Computed properties of YAlIn2N4 (Cmmm)

YAlIn2N4 was built from YSc3N4 (Cmmm; itself made from ScN by substitution) by replacing Sc by Al, then replacing 66.7% of the Al by In in an ordered pattern.

How was it computed?
Structure relaxed by PBE in our DFT code. Also run on that structure: the hybrid HSE06 (VASP). Relaxed separately: the machine-learned potential PET-OMat-S.

Computing times, on virtual CPUs of a shared Intel Xeon (Granite Rapids) server
Method | k-points | One run
PBE (our DFT code) | 5×5×8 | 27 s on 1 CPU
HSE06 (VASP) | 3×3×4 | not given
PET-OMat-S | n/a | under 1 s on 1 CPU
One run is the wall time to compute the 8-atom cell from scratch, at fixed geometry with those k-points, plus any analysis of its bands, orbitals and charges, which differs between methods.

What does the calculation predict?
Property | PBE | HSE06 | PET-OMat-S
Band gap (eV) | 0.32 | 1.28 | n/a
Formation energy (eV/atom) | −0.436 | n/a | −0.525
Volume per atom (Å³) | 12.29 | n/a | 12.26
Bulk modulus (GPa) | 172 | n/a | 171
Harmonic-mean electron mass (m_e) | 0.098 | n/a | n/a
Shear modulus (GPa) | 90 | n/a | 84

In PBE the gap is direct; the valence edge is mainly N p; the conduction edge is mainly In s and N s. Local-orbital PW91 in the program SIESTA disagrees on the formation energy, giving −0.714 eV/atom.

What is known of its stability?
At 0 K, PBE finds no imaginary vibration at the zone centre. Its PBE energy of mixing from YAl3N4 and YIn3N4 in the Cmmm structure is +38 meV/atom.

Where are the atoms?
The crystal is orthorhombic (Cmmm). Its primitive cell in JSON:
{"lattice_angstrom": [[3.268, -4.5586, 0.0], [3.268, 4.5586, 0.0], [0.0, 0.0, 3.3002]], "species": ["N", "N", "N", "N", "Al", "In", "In", "Y"], "fractional": [[0.7702, 0.2298, 0.0], [0.2311, 0.2311, 0.5], [0.7689, 0.7689, 0.5], [0.2298, 0.7702, 0.0], [0.0, 0.0, 0.0], [0.5, 0.0, 0.5], [0.0, 0.5, 0.5], [0.5, 0.5, 0.0]]}